Relaxed structures: SrSnO3

Films of SrSnO3 with (11-20) faces were cut to different thicknesses. Each has the bulk's composition, and bare surfaces. Indices refer to the conventional cell of the ordered crystal (R-3c). The in-plane lattice was held at the bulk's, and all atoms relaxed.

SrSnO3 (R-3c), relaxed in r2SCAN+D3(BJ)-ATM:
{"group": "R-3c", "cell": {"a": 5.739, "c": 13.864}, "sites": [["O", "18e", 0, 0.4387, 0.25], ["Sn", "6b", 0, 0, 0], ["Sr", "6a", 0, 0, 0.25]]}

The (11-20) surface of SrSnO3 (R-3c), 5.8 Å film, relaxed in HSE06:
20
Lattice="5.6933 0.0147 0 -0.1105 8.0824 0 0 0 18.365" pbc="T T F"
O 1.171 4.133 6.724
O 4.356 8.006 6.724
Sr -0.028 2.021 7.178
Sr -0.083 6.062 7.536
O 2.819 2.028 7.663
Sn 3.04 0.042 8.03
Sn 2.598 4.014 8.03
O 2.764 6.069 8.211
O 1.064 0.132 8.494
O 4.574 3.924 8.494
O 3.911 0.139 9.871
O 1.727 3.917 9.871
O -0.083 6.062 10.154
Sn 0.194 0.035 10.335
Sn 5.444 4.021 10.335
O -0.028 2.021 10.702
Sr 2.764 6.069 10.829
Sr 2.819 2.028 11.187
O 4.018 4.14 11.641
O 1.509 7.998 11.641

The (11-20) surface of SrSnO3 (R-3c), 5.8 Å film, relaxed in PBEsol:
20
Lattice="5.6883 0 0 -0.1313 8.0898 0 0 0 18.365" pbc="T T F"
O 1.121 4.154 6.718
O 4.37 7.98 6.718
Sr -0.033 2.022 7.14
O 2.811 2.022 7.501
Sr -0.098 6.067 7.586
Sn 3.046 0.051 8.005
Sn 2.577 3.994 8.005
O 2.746 6.067 8.224
O 1.06 0.176 8.497
O 4.563 3.869 8.497
O 3.904 0.176 9.868
O 1.719 3.869 9.868
O -0.098 6.067 10.141
Sn 0.202 0.051 10.36
Sn 5.421 3.994 10.36
Sr 2.746 6.067 10.779
O -0.033 2.022 10.864
Sr 2.811 2.022 11.225
O 3.965 4.154 11.647
O 1.526 7.98 11.647

The (11-20) surface of SrSnO3 (R-3c), 5.8 Å film, relaxed in r2SCAN:
20
Lattice="5.7 0.0107 0 -0.1164 8.0959 0 0 0 18.365" pbc="T T F"
O 1.163 4.14 6.715
O 4.362 8.014 6.715
Sr -0.029 2.024 7.192
Sr -0.087 6.072 7.542
O 2.821 2.029 7.645
Sn 3.041 0.04 8.016
Sn 2.601 4.019 8.016
O 2.763 6.077 8.207
O 1.063 0.133 8.5
O 4.579 3.925 8.5
O 3.913 0.139 9.865
O 1.729 3.92 9.865
O -0.087 6.072 10.158
Sn 0.191 0.034 10.349
Sn 5.451 4.024 10.349
O -0.029 2.024 10.72
Sr 2.763 6.077 10.823
Sr 2.821 2.029 11.173
O 4.013 4.146 11.65
O 1.512 8.009 11.65

The (11-20) surface of SrSnO3 (R-3c), 5.8 Å film, relaxed in r2SCAN+D3(BJ)-ATM:
20
Lattice="5.6865 0.009 0 -0.1185 8.0783 0 0 0 18.365" pbc="T T F"
O 1.154 4.14 6.71
O 4.355 7.987 6.71
Sr -0.03 2.02 7.166
O 2.814 2.024 7.595
Sr -0.089 6.059 7.553
Sn 3.035 0.044 8.01
Sn 2.592 4.004 8.01
O 2.754 6.063 8.209
O 1.062 0.15 8.508
O 4.566 3.899 8.508
O 3.905 0.154 9.857
O 1.722 3.894 9.857
O -0.089 6.059 10.156
Sn 0.192 0.039 10.355
Sn 5.435 4.009 10.355
O -0.03 2.02 10.77
Sr 2.754 6.063 10.812
Sr 2.814 2.024 11.199
O 3.997 4.144 11.655
O 1.512 7.982 11.655

The (11-20) surface of SrSnO3 (R-3c), 8.6 Å film, relaxed in HSE06:
30
Lattice="5.6933 0.0147 0 -0.1105 8.0824 0 0 0 21.2418" pbc="T T F"
O 1.079 4.116 6.705
O 4.448 8.023 6.705
Sr -0.028 2.021 7.421
O 2.819 2.028 7.595
Sr -0.083 6.062 7.675
Sn 3.012 0.03 7.869
Sn 2.626 4.025 7.869
O 2.764 6.069 7.992
O 1.149 0.131 8.757
O 4.489 3.925 8.757
O 3.964 0.119 9.637
O 1.674 3.937 9.637
O -0.083 6.062 10.351
Sn 0 0 10.621
Sn -0.055 4.041 10.621
Sr 2.764 6.069 10.57
Sr 2.819 2.028 10.671
O -0.028 2.021 10.891
O 3.909 4.16 11.605
O 1.619 7.978 11.605
O 1.094 4.172 12.485
O 4.434 7.966 12.485
O 2.819 2.028 13.25
Sn 2.957 4.072 13.373
Sn 2.571 8.067 13.373
Sr -0.028 2.021 13.566
O 2.764 6.069 13.646
Sr -0.083 6.062 13.821
O 1.135 0.074 14.537
O 4.503 3.981 14.537

The (11-20) surface of SrSnO3 (R-3c), 8.6 Å film, relaxed in PBEsol:
30
Lattice="5.6883 0 0 -0.1313 8.0898 0 0 0 21.2418" pbc="T T F"
O 1.033 4.131 6.702
O 4.458 8.004 6.702
Sr -0.033 2.022 7.414
O 2.811 2.022 7.479
Sr -0.098 6.067 7.694
Sn 3.014 0.032 7.844
Sn 2.609 4.013 7.844
O 2.746 6.067 8.013
O 1.143 0.166 8.751
O 4.48 3.879 8.751
O 3.945 0.138 9.641
O 1.678 3.907 9.641
O -0.098 6.067 10.286
Sr 2.746 6.067 10.549
Sn 0 0 10.621
Sn -0.066 4.045 10.621
Sr 2.811 2.022 10.693
O -0.033 2.022 10.955
O 3.879 4.183 11.601
O 1.612 7.952 11.601
O 1.077 4.211 12.491
O 4.414 7.924 12.491
O 2.811 2.022 13.229
Sn 2.948 4.077 13.398
Sn 2.543 8.058 13.398
Sr -0.033 2.022 13.547
Sr -0.098 6.067 13.828
O 2.746 6.067 13.762
O 1.099 0.086 14.54
O 4.524 3.959 14.54

The (11-20) surface of SrSnO3 (R-3c), 8.6 Å film, relaxed in r2SCAN:
30
Lattice="5.7 0.0107 0 -0.1164 8.0959 0 0 0 21.2418" pbc="T T F"
O 1.067 4.119 6.699
O 4.459 8.035 6.699
Sr -0.029 2.024 7.452
O 2.821 2.029 7.605
Sr -0.087 6.072 7.686
Sn 3.013 0.025 7.853
Sn 2.629 4.033 7.853
O 2.763 6.077 7.99
O 1.153 0.127 8.765
O 4.489 3.932 8.765
O 3.971 0.112 9.627
O 1.671 3.947 9.627
O -0.087 6.072 10.358
Sn 0 0 10.621
Sn -0.058 4.048 10.621
Sr 2.763 6.077 10.581
Sr 2.821 2.029 10.661
O -0.029 2.024 10.884
O 3.912 4.159 11.615
O 1.613 7.995 11.615
O 1.094 4.175 12.477
O 4.431 7.98 12.477
O 2.821 2.029 13.252
Sn 2.955 4.073 13.389
Sn 2.571 8.081 13.389
Sr -0.029 2.024 13.555
O 2.763 6.077 13.636
Sr -0.087 6.072 13.79
O 1.125 0.071 14.543
O 4.517 3.987 14.543

The (11-20) surface of SrSnO3 (R-3c), 8.6 Å film, relaxed in r2SCAN+D3(BJ)-ATM:
30
Lattice="5.6865 0.009 0 -0.1185 8.0783 0 0 0 21.2418" pbc="T T F"
O 1.059 4.111 6.7
O 4.45 8.016 6.7
Sr -0.03 2.02 7.464
O 2.814 2.024 7.604
Sr -0.089 6.059 7.693
Sn 3.006 0.024 7.853
Sn 2.621 4.024 7.853
O 2.754 6.063 7.992
O 1.151 0.126 8.77
O 4.477 3.922 8.77
O 3.96 0.11 9.626
O 1.667 3.938 9.626
O -0.089 6.059 10.362
Sn 0 0 10.621
Sn -0.059 4.039 10.621
Sr 2.754 6.063 10.583
Sr 2.814 2.024 10.659
O -0.03 2.02 10.88
O 3.901 4.15 11.616
O 1.608 7.977 11.616
O 1.091 4.165 12.472
O 4.417 7.961 12.472
O 2.814 2.024 13.249
Sn 2.947 4.063 13.389
Sn 2.562 8.064 13.389
Sr -0.03 2.02 13.549
O 2.754 6.063 13.638
Sr -0.089 6.059 13.778
O 1.118 0.071 14.541
O 4.509 3.977 14.541

The (11-20) surface of SrSnO3 (R-3c), 11.5 Å film, relaxed in HSE06:
40
Lattice="5.6933 0.0147 0 -0.1105 8.0824 0 0 0 24.1186" pbc="T T F"
O 1.057 4.119 6.713
O 4.471 8.02 6.713
Sr -0.028 2.021 7.432
O 2.819 2.028 7.562
Sr -0.083 6.062 7.68
Sn 3.034 0.033 7.879
Sn 2.604 4.023 7.879
O 2.764 6.069 8
O 1.173 0.135 8.785
O 4.465 3.921 8.785
O 3.977 0.131 9.635
O 1.661 3.925 9.635
O -0.083 6.062 10.358
Sn 0.047 0.001 10.596
Sn 5.591 4.055 10.596
Sr 2.764 6.069 10.627
Sr 2.819 2.028 10.73
O -0.028 2.021 10.847
O 3.924 4.183 11.76
O 1.603 7.955 11.76
O 1.078 4.176 12.359
O 4.45 7.962 12.359
O 2.819 2.028 13.272
Sr -0.028 2.021 13.388
Sn 2.893 0.008 13.523
Sn 2.745 4.048 13.523
Sr -0.083 6.062 13.491
O 2.764 6.069 13.761
O 1.131 0.124 14.483
O 4.507 3.932 14.483
O 4.02 0.142 15.333
O 1.618 3.914 15.333
O -0.083 6.062 16.118
Sn 0.187 0.026 16.239
Sn 5.451 4.03 16.239
Sr 2.764 6.069 16.439
O -0.028 2.021 16.557
Sr 2.819 2.028 16.686
O 3.903 4.126 17.406
O 1.624 8.012 17.406

The (11-20) surface of SrSnO3 (R-3c), 11.5 Å film, relaxed in PBEsol:
40
Lattice="5.6883 0 0 -0.1313 8.0898 0 0 0 24.1186" pbc="T T F"
O 1.014 4.132 6.706
O 4.477 8.003 6.706
Sr -0.033 2.022 7.424
O 2.811 2.022 7.461
Sr -0.098 6.067 7.694
Sn 3.035 0.033 7.854
Sn 2.588 4.012 7.854
O 2.746 6.067 8.024
O 1.163 0.167 8.768
O 4.46 3.878 8.768
O 3.953 0.144 9.641
O 1.67 3.901 9.641
O -0.098 6.067 10.289
Sn 0.046 0 10.59
Sn 5.577 4.045 10.59
Sr 2.746 6.067 10.608
Sr 2.811 2.022 10.732
O -0.033 2.022 10.889
O 3.9 4.207 11.754
O 1.591 7.927 11.754
O 1.056 4.207 12.364
O 4.436 7.927 12.364
O 2.811 2.022 13.23
Sr -0.033 2.022 13.387
Sn 2.89 0 13.528
Sn 2.733 4.045 13.528
Sr -0.098 6.067 13.51
O 2.746 6.067 13.829
O 1.109 0.144 14.477
O 4.514 3.901 14.477
O 4.007 0.167 15.351
O 1.616 3.878 15.351
O -0.098 6.067 16.095
Sn 0.191 0.033 16.265
Sn 5.432 4.012 16.265
Sr 2.746 6.067 16.425
O -0.033 2.022 16.657
Sr 2.811 2.022 16.694
O 3.858 4.132 17.413
O 1.633 8.003 17.413

The (11-20) surface of SrSnO3 (R-3c), 11.5 Å film, relaxed in r2SCAN:
40
Lattice="5.7 0.0107 0 -0.1164 8.0959 0 0 0 24.1186" pbc="T T F"
O 1.043 4.121 6.705
O 4.482 8.033 6.705
Sr -0.029 2.024 7.467
O 2.821 2.029 7.569
Sr -0.087 6.072 7.688
Sn 3.035 0.028 7.861
Sn 2.607 4.03 7.861
O 2.763 6.077 7.994
O 1.179 0.131 8.791
O 4.463 3.928 8.791
O 3.984 0.124 9.624
O 1.658 3.935 9.624
O -0.087 6.072 10.364
Sn 0.045 0.001 10.598
Sn 5.597 4.058 10.598
Sr 2.763 6.077 10.626
Sr 2.821 2.029 10.716
O -0.029 2.024 10.841
O 3.926 4.184 11.763
O 1.6 7.97 11.763
O 1.076 4.179 12.355
O 4.45 7.975 12.355
O 2.821 2.029 13.278
Sr -0.029 2.024 13.403
Sn 2.895 0.006 13.52
Sn 2.747 4.053 13.52
Sr -0.087 6.072 13.493
O 2.763 6.077 13.754
O 1.134 0.118 14.495
O 4.508 3.94 14.495
O 4.029 0.136 15.327
O 1.613 3.923 15.327
O -0.087 6.072 16.124
Sn 0.185 0.023 16.258
Sn 5.457 4.035 16.258
Sr 2.763 6.077 16.43
O -0.029 2.024 16.55
Sr 2.821 2.029 16.652
O 3.893 4.127 17.413
O 1.632 8.028 17.413

The (11-20) surface of SrSnO3 (R-3c), 11.5 Å film, relaxed in r2SCAN+D3(BJ)-ATM:
40
Lattice="5.6865 0.009 0 -0.1185 8.0783 0 0 0 24.1186" pbc="T T F"
O 1.036 4.114 6.71
O 4.473 8.012 6.71
Sr -0.03 2.02 7.477
O 2.814 2.024 7.568
Sr -0.089 6.059 7.699
Sn 3.028 0.027 7.864
Sn 2.6 4.021 7.864
O 2.754 6.063 8.003
O 1.176 0.132 8.798
O 4.451 3.916 8.798
O 3.974 0.124 9.626
O 1.654 3.924 9.626
O -0.089 6.059 10.368
Sn 0.045 0.001 10.6
Sn 5.582 4.047 10.6
Sr 2.754 6.063 10.631
Sr 2.814 2.024 10.719
O -0.03 2.02 10.843
O 3.915 4.174 11.765
O 1.594 7.952 11.765
O 1.071 4.17 12.354
O 4.437 7.957 12.354
O 2.814 2.024 13.275
Sr -0.03 2.02 13.4
Sn 2.888 0.006 13.518
Sn 2.739 4.042 13.518
Sr -0.089 6.059 13.488
O 2.754 6.063 13.75
O 1.13 0.12 14.493
O 4.497 3.928 14.493
O 4.019 0.136 15.321
O 1.608 3.912 15.321
O -0.089 6.059 16.115
Sn 0.184 0.023 16.255
Sn 5.443 4.025 16.255
Sr 2.754 6.063 16.42
O -0.03 2.02 16.551
Sr 2.814 2.024 16.641
O 3.879 4.119 17.409
O 1.629 8.008 17.409
